Zr2GeSi2 (C2/c)

This crystal was derived from Zr2AlSi2 (C2/c) by replacing Al by Ge.

We optimised the atoms and lattice with plane-wave r2SCAN in our DFT code, keeping the symmetry. For comparison we relaxed it with PBEsol (our DFT code) and the machine-learned potential PET-OMat-S.

Computing times, on virtual CPUs of a shared AMD EPYC server
Method | k-points | One run
r2SCAN (our DFT code) | 8×8×5 | 84 s on 1 CPU
PBEsol (our DFT code) | 8×8×5 | 65 s on 1 CPU
revTPSS (VASP) | 8×8×5 | not given
TM (VASP) | 8×8×5 | not given
PET-OMat-S | n/a | under 1 s on 1 CPU
One run is the wall time to compute the 10-atom cell from scratch, at fixed geometry with those k-points, plus any analysis of its bands, orbitals and charges, which differs between methods.

The resistivity is only the part that phonons cause in a perfect, ordered crystal, by the Boltzmann equation with harmonic phonons and no thermal expansion. In tests, half of 74 compounds measured 1.1 to 2 times r2SCAN's value, or 1.2 to 2.1 times PBEsol's, in part from their defects. A quarter measured more, carbides often several times as much, and a few about a third less than was computed. The mean over directions is the inverse of the mean conductivity, and is near a polycrystal's value. The density of states is a broadened average over interpolated bands, and can be 20% or more from the value at the Fermi level itself.

{"space_group": "C2/c (No. 15)", "abc_angstrom": [8.827, 5.711, 7.14], "angles": [90, 105.47, 90], "sites": [["Ge", "4e", 0, 0.2235, 0.25], ["Si", "8f", 0.3745, 0.1238, 0.0147], ["Zr", "8f", 0.1587, 0.1482, 0.6452]]}

Formation energy (eV/atom): r2SCAN gives −0.604, PBEsol gives −0.696, PET-OMat-S gives −0.582
Volume per atom (Å³): r2SCAN gives 17.35, PBEsol gives 16.93, PET-OMat-S gives 17.60
Resistivity from phonons at 300 K (mean over directions), in μΩ cm: r2SCAN gives 66.7, PBEsol gives 66.6
Bulk modulus (GPa): PBEsol gives 131, PET-OMat-S gives 114
Density of states at E_F (states/eV per atom): r2SCAN gives 0.30, PBEsol gives 0.34
Shear modulus (GPa): PBEsol gives 54, PET-OMat-S gives 48

It has no band gap in r2SCAN.

At 0 K, r2SCAN finds no imaginary vibration in a supercell of 80 atoms.